Relaxed structures: IrPtCoAl3

Films of IrPtCoAl3 with (110) faces were cut to different thicknesses. Each has the bulk's composition, and bare surfaces. The in-plane lattice was held at the bulk's, and all atoms relaxed.

The (110) surface of IrPtCoAl3 (P4mm), 4.1 Å film, relaxed in PBEsol (VASP):
12
Lattice="9.5178 0 0 0 4.0542 0 0 0 15.0271" pbc="T T F"
Al 4.882 0 6.329
Al 7.79 0 6.293
Al 1.648 0 6.549
Pt 3.329 2.027 6.497
Ir 6.365 2.027 6.502
Co 9.298 2.027 6.94
Co 9.298 0 8.087
Pt 3.329 0 8.53
Ir 6.365 0 8.525
Al 1.648 2.027 8.478
Al 4.882 2.027 8.698
Al 7.79 2.027 8.734

The (110) surface of IrPtCoAl3 (P4mm), 6.1 Å film, relaxed in PBEsol (VASP):
18
Lattice="9.5178 0 0 0 4.0542 0 0 0 17.0541" pbc="T T F"
Al 1.439 0 6.446
Al 4.822 0 6.355
Al 8.029 0 6.443
Ir 6.425 2.027 6.531
Pt 3.089 2.027 6.555
Co 9.495 2.027 6.635
Pt 3.199 0 8.527
Ir 6.38 0 8.527
Co 9.491 0 8.527
Al 1.427 2.027 8.527
Al 4.826 2.027 8.527
Al 8.017 2.027 8.527
Co 9.495 2.027 10.419
Pt 3.089 2.027 10.499
Ir 6.425 2.027 10.523
Al 1.439 0 10.609
Al 8.029 0 10.611
Al 4.822 0 10.699

The (110) surface of IrPtCoAl3 (P4mm), 8.1 Å film, relaxed in PBEsol (VASP):
24
Lattice="9.5178 0 0 0 4.0542 0 0 0 19.0812" pbc="T T F"
Al 1.437 0 6.42
Al 4.817 0 6.352
Al 8.046 0 6.416
Ir 6.453 2.027 6.513
Pt 3.061 2.027 6.583
Co 9.496 2.027 6.621
Ir 6.414 0 8.544
Al 1.388 2.027 8.527
Al 4.843 2.027 8.459
Al 8.036 2.027 8.519
Pt 3.156 0 8.578
Co 9.477 0 8.554
Pt 3.156 2.027 10.503
Ir 6.414 2.027 10.537
Co 9.477 2.027 10.528
Al 1.388 0 10.555
Al 4.843 0 10.622
Al 8.036 0 10.562
Pt 3.061 0 12.499
Co 9.496 0 12.461
Ir 6.453 0 12.569
Al 1.437 2.027 12.661
Al 4.817 2.027 12.729
Al 8.046 2.027 12.665
